Relaxed structures: Sr2Cu3InO7

A uniaxial stress strained Sr2Cu3InO7 along [001]. Positive strain is tensile. Indices refer to the conventional cell of the ordered crystal (Pmmm). The atoms and the rest of the lattice relaxed, so that the only stress is the imposed one.

Sr2Cu3InO7 (Pmmm), relaxed in PBE:
{"group": "Pmmm", "cell": {"a": 3.665, "b": 3.887, "c": 11.549}, "sites": [["Cu", "1a", 0, 0, 0], ["Cu", "2q", 0, 0, 0.3491], ["In", "1h", 0.5, 0.5, 0.5], ["O", "1e", 0, 0.5, 0], ["O", "2q", 0, 0, 0.1627], ["O", "2r", 0, 0.5, 0.3757], ["O", "2s", 0.5, 0, 0.3838], ["Sr", "2t", 0.5, 0.5, 0.177]]}

Sr2Cu3InO7 (Pmmm), -1% uniaxial strain along [001], relaxed in PBE:
{"group": "Pmmm", "cell": {"a": 3.674, "b": 3.895, "c": 11.434}, "sites": [["Cu", "1a", 0, 0, 0], ["Cu", "2q", 0, 0, 0.3495], ["In", "1h", 0.5, 0.5, 0.5], ["O", "1e", 0, 0.5, 0], ["O", "2q", 0, 0, 0.1635], ["O", "2r", 0, 0.5, 0.3753], ["O", "2s", 0.5, 0, 0.3829], ["Sr", "2t", 0.5, 0.5, 0.178]]}

Sr2Cu3InO7 (Pmmm), +1% uniaxial strain along [001], relaxed in PBE:
{"group": "Pmmm", "cell": {"a": 3.657, "b": 3.88, "c": 11.665}, "sites": [["Cu", "1a", 0, 0, 0], ["Cu", "2q", 0, 0, 0.349], ["In", "1h", 0.5, 0.5, 0.5], ["O", "1e", 0, 0.5, 0], ["O", "2q", 0, 0, 0.1619], ["O", "2r", 0, 0.5, 0.3761], ["O", "2s", 0.5, 0, 0.3848], ["Sr", "2t", 0.5, 0.5, 0.1759]]}

Sr2Cu3InO7 (Pmmm), +2% uniaxial strain along [001], relaxed in PBE:
{"group": "Pmmm", "cell": {"a": 3.65, "b": 3.873, "c": 11.78}, "sites": [["Cu", "1a", 0, 0, 0], ["Cu", "2q", 0, 0, 0.3492], ["In", "1h", 0.5, 0.5, 0.5], ["O", "1e", 0, 0.5, 0], ["O", "2q", 0, 0, 0.1612], ["O", "2r", 0, 0.5, 0.3766], ["O", "2s", 0.5, 0, 0.3857], ["Sr", "2t", 0.5, 0.5, 0.1747]]}

Sr2Cu3InO7 (Pmmm), +2% uniaxial strain along [001], other dimensions held, relaxed in PBE:
{"group": "Pmmm", "cell": {"a": 3.665, "b": 3.887, "c": 11.78}, "sites": [["Cu", "1a", 0, 0, 0], ["Cu", "2q", 0, 0, 0.3495], ["In", "1h", 0.5, 0.5, 0.5], ["O", "1e", 0, 0.5, 0], ["O", "2q", 0, 0, 0.1611], ["O", "2r", 0, 0.5, 0.3769], ["O", "2s", 0.5, 0, 0.3854], ["Sr", "2t", 0.5, 0.5, 0.1749]]}
